Computed properties of CaPb2S3 (I4/mmm)

CaPb2S3 was derived from CaSn2S3 (I4/mmm) by replacing Sn by Pb.

How was it computed?
HSE06: hybrid DFT (VASP), gave the structure
r2SCAN: meta-GGA DFT (VASP), relaxed for itself
PET-OMAD-S: machine-learned potential, relaxed for itself
TASK: meta-GGA DFT (VASP), at the HSE06 geometry

Computing times, on virtual CPUs of a shared Intel Xeon server
Method | k-points | One run
HSE06 (VASP) | 4×4×4 | 8.7 min on 8 CPUs
r2SCAN (VASP) | 6×6×6 | 2.7 min on 1 CPU
TASK (VASP) | 6×6×6 | 5.1 min on 1 CPU
HSEsol (VASP) | 4×4×4 | 1.7 min on 16 CPUs
PET-OMAD-S | n/a | under 1 s on 1 CPU
One run is the wall time to compute the 6-atom cell from scratch, at fixed geometry with those k-points, plus any analysis of its bands, orbitals and charges, which differs between methods. Semilocal runs correct the energies, forces and stresses of HSE06 (VASP) and HSEsol (VASP) for a coarse k-mesh, and a single run's time leaves them out.

Spin-orbit coupling is left out of the properties listed below, though the crystal holds Pb. The formation energy's elemental references include the S8 molecule. TASK is a meta-GGA for band gaps, whose exchange depends strongly on the kinetic energy density, with LDA correlation. The HSE06 k-mesh is coarse, which can put its gap about 0.05 eV off.

Where are the atoms?
The crystal is tetragonal, I4/mmm (No. 139), with a = 4.166 Å, c = 17.682 Å. Its sites are S 2b (0, 0, 1/2), 4e (0, 0, 0.1603); Ca 2a (0, 0, 0); Pb 4e (0, 0, 0.3356). Ca has 6 S at 2.83 to 2.95 Å; Pb has 6 S at 2.91 to 3.10 Å.

What is known of its stability?
At 0 K, PBEsol in the program VASP finds no imaginary vibration at the zone centre.

What does the calculation predict?
Band gap (eV): HSE06 gives 1.54, r2SCAN gives 1.33, TASK gives 2.06
Formation energy (eV/atom): HSE06 gives −1.124, r2SCAN gives −1.258, PET-OMAD-S gives −1.097
Volume per atom (Å³): HSE06 gives 25.57, r2SCAN gives 25.65, PET-OMAD-S gives 24.79
Bulk modulus (GPa): PET-OMAD-S gives 54
Harmonic-mean electron mass (m_e): HSE06 gives 0.229, r2SCAN gives 0.243, TASK gives 0.259
Harmonic-mean hole mass (m_e): HSE06 gives 0.21, r2SCAN gives 0.21, TASK gives 0.24

In HSE06 the gap is indirect; the conduction edge is mainly Pb p and S s. LDA in the program GPAW disagrees on the band gap, giving 0.74 eV. GLLB-SC in the program GPAW has no result, as it didn't converge within the allowed steps.